Relaxed structures: Ta3Cr5N4

The amount of Mo in Ta3Cr5N4 was varied, by putting it in place of one Cr atom (site 5 of 5) in cells of 24 and 12 atoms. In each cell the atoms and the lattice relaxed.

Ta3Cr5N4 (P4mm), spin-polarized, relaxed in LDA (VASP) (doubtful):
{"group": "P4mm", "cell": {"a": 2.951, "c": 14.272}, "sites": [["Cr", "1a", 0, 0, 0.5072], ["Cr", "1a", 0, 0, 0.7967], ["Cr", "1a", 0, 0, 0.9981], ["Cr", "1b", 0.5, 0.5, 0.422], ["Cr", "1b", 0.5, 0.5, 0.913], ["N", "1a", 0, 0, 0.1417], ["N", "1a", 0, 0, 0.6489], ["N", "1b", 0.5, 0.5, 0.2789], ["N", "1b", 0.5, 0.5, 0.7832], ["Ta", "1a", 0, 0, 0.3013], ["Ta", "1b", 0.5, 0.5, 0.1192], ["Ta", "1b", 0.5, 0.5, 0.6317]]}

Mo substituting for Cr (site 5 of 5) in Ta3Cr5N4 (P4mm), 10% Mo, spin-polarized, relaxed in r2SCAN (our DFT code) (doubtful):
24
Lattice="-3.0073 -3.0073 0 -3.0073 3.0073 0 3.0073 0 -14.7332" pbc="T T T"
Cr -1.504 1.504 -13.452
Cr -1.504 -1.504 -13.447
Cr -3.007 0 -11.697
Cr 0 0 -11.697
N -1.504 -1.504 -11.516
N -1.504 1.504 -11.525
N -3.007 0 -9.589
N 0 0 -9.589
Ta -1.504 -1.504 -9.3
Ta -1.504 1.504 -9.319
Cr -3.007 0 -7.536
Cr 0 0 -7.536
Cr -1.504 -1.504 -6.198
Mo -1.504 1.504 -6.212
Ta -3.007 0 -4.404
Ta 0 0 -4.404
N -1.504 -1.504 -4.077
N -1.504 1.504 -4.023
N -3.007 0 -2.105
N 0 0 -2.105
Ta -1.504 -1.504 -1.77
Ta -1.504 1.504 -1.756
Cr -3.007 0 -0.024
Cr 0 0 -0.024

Mo substituting for Cr (site 5 of 5) in Ta3Cr5N4 (P4mm), 10% Mo, spin-polarized, relaxed in PBEsol (our DFT code) (doubtful):
24
Lattice="-2.9811 -2.9811 0 -2.9811 2.9811 0 2.9811 0 -14.5026" pbc="T T T"
Cr -2.981 0 -14.478
Cr 0 0 -14.478
Cr -1.491 -1.491 -13.238
Cr -1.491 1.491 -13.243
Cr -2.981 0 -11.563
Cr 0 0 -11.563
N -1.491 -1.491 -11.37
N -1.491 1.491 -11.38
N -2.981 0 -9.446
N 0 0 -9.446
Ta -1.491 -1.491 -9.195
Ta -1.491 1.491 -9.211
Cr -2.981 0 -7.42
Cr 0 0 -7.42
Cr -1.491 -1.491 -6.109
Mo -1.491 1.491 -6.12
Ta -2.981 0 -4.311
Ta 0 0 -4.311
N -1.491 -1.491 -4.019
N -1.491 1.491 -3.956
N -2.981 0 -2.031
N 0 0 -2.031
Ta -1.491 -1.491 -1.716
Ta -1.491 1.491 -1.698

Mo substituting for Cr (site 5 of 5) in Ta3Cr5N4 (P4mm), 20% Mo, spin-polarized, relaxed in r2SCAN (our DFT code) (doubtful):
12
Lattice="3.0154 0 0 0 -3.0154 0 0 0 -14.8422" pbc="T T T"
Cr 1.508 -1.508 -13.552
Cr 0 0 -11.793
N 1.508 -1.508 -11.623
N 0 0 -9.693
Ta 1.508 -1.508 -9.406
Cr 0 0 -7.643
Mo 1.508 -1.508 -6.259
Ta 0 0 -4.388
N 1.508 -1.508 -4.037
N 0 0 -2.094
Ta 1.508 -1.508 -1.753
Cr 0 0 -0.014

Mo substituting for Cr (site 5 of 5) in Ta3Cr5N4 (P4mm), 20% Mo, spin-polarized, relaxed in PBEsol (our DFT code) (doubtful):
12
Lattice="2.9929 0 0 0 -2.9929 0 0 0 -14.6024" pbc="T T T"
Cr 0 0 -14.568
Cr 1.496 -1.496 -13.337
Cr 0 0 -11.657
N 1.496 -1.496 -11.474
N 0 0 -9.547
Ta 1.496 -1.496 -9.305
Cr 0 0 -7.528
Mo 1.496 -1.496 -6.16
Ta 0 0 -4.278
N 1.496 -1.496 -3.966
N 0 0 -2.013
Ta 1.496 -1.496 -1.697

Mo substituting for Cr (site 5 of 5) in Ta3Cr5N4 (P4mm), 20% Mo, spin-polarized, relaxed in LDA (VASP) (doubtful):
12
Lattice="2.9737 0 0 0 -2.9737 0 0 0 -14.511" pbc="T T T"
Cr 0 0 -14.463
Cr 1.487 -1.487 -13.256
Cr 0 0 -11.594
N 1.487 -1.487 -11.407
N 0 0 -9.493
Ta 1.487 -1.487 -9.254
Cr 0 0 -7.481
Mo 1.487 -1.487 -6.126
Ta 0 0 -4.246
N 1.487 -1.487 -3.941
N 0 0 -1.993
Ta 1.487 -1.487 -1.678
